Relaxed structures: CdZnS2

In CdZnS2, every S atom was replaced by O or Te. Each began in the structure of CdZnS2, and the atoms and the lattice relaxed within its symmetry.

CdZnS2 (P-4m2), relaxed in PBEsol (VASP):
{"group": "P-4m2", "cell": {"a": 3.934, "c": 11.327}, "sites": [["Cd", "2g", 0, 0.5, 0.6373], ["S", "1a", 0, 0, 0], ["S", "1d", 0, 0, 0.5], ["S", "2f", 0.5, 0.5, 0.2249], ["Zn", "2g", 0, 0.5, 0.1128]]}

CdZnS2 (P-4m2), relaxed in LDA (GPAW):
{"group": "P-4m2", "cell": {"a": 3.877, "c": 11.174}, "sites": [["Cd", "2g", 0, 0.5, 0.6372], ["S", "1a", 0, 0, 0], ["S", "1d", 0, 0, 0.5], ["S", "2f", 0.5, 0.5, 0.225], ["Zn", "2g", 0, 0.5, 0.1129]]}

CdZnO2 (P-4m2), relaxed in PBEsol (VASP):
{"group": "P-4m2", "cell": {"a": 3.375, "c": 9.758}, "sites": [["Cd", "2g", 0, 0.5, 0.6421], ["O", "1a", 0, 0, 0], ["O", "1d", 0, 0, 0.5], ["O", "2f", 0.5, 0.5, 0.2147], ["Zn", "2g", 0, 0.5, 0.1074]]}

CdZnO2 (P-4m2), relaxed in LDA (GPAW):
{"group": "P-4m2", "cell": {"a": 3.304, "c": 9.639}, "sites": [["Cd", "2g", 0, 0.5, 0.6422], ["O", "1a", 0, 0, 0], ["O", "1d", 0, 0, 0.5], ["O", "2f", 0.5, 0.5, 0.2145], ["Zn", "2g", 0, 0.5, 0.1074]]}

CdZnTe2 (P-4m2), relaxed in LDA (GPAW):
{"group": "P-4m2", "cell": {"a": 4.36, "c": 12.438}, "sites": [["Cd", "2g", 0, 0.5, 0.6343], ["Te", "1a", 0, 0, 0], ["Te", "1d", 0, 0, 0.5], ["Te", "2f", 0.5, 0.5, 0.2308], ["Zn", "2g", 0, 0.5, 0.1158]]}
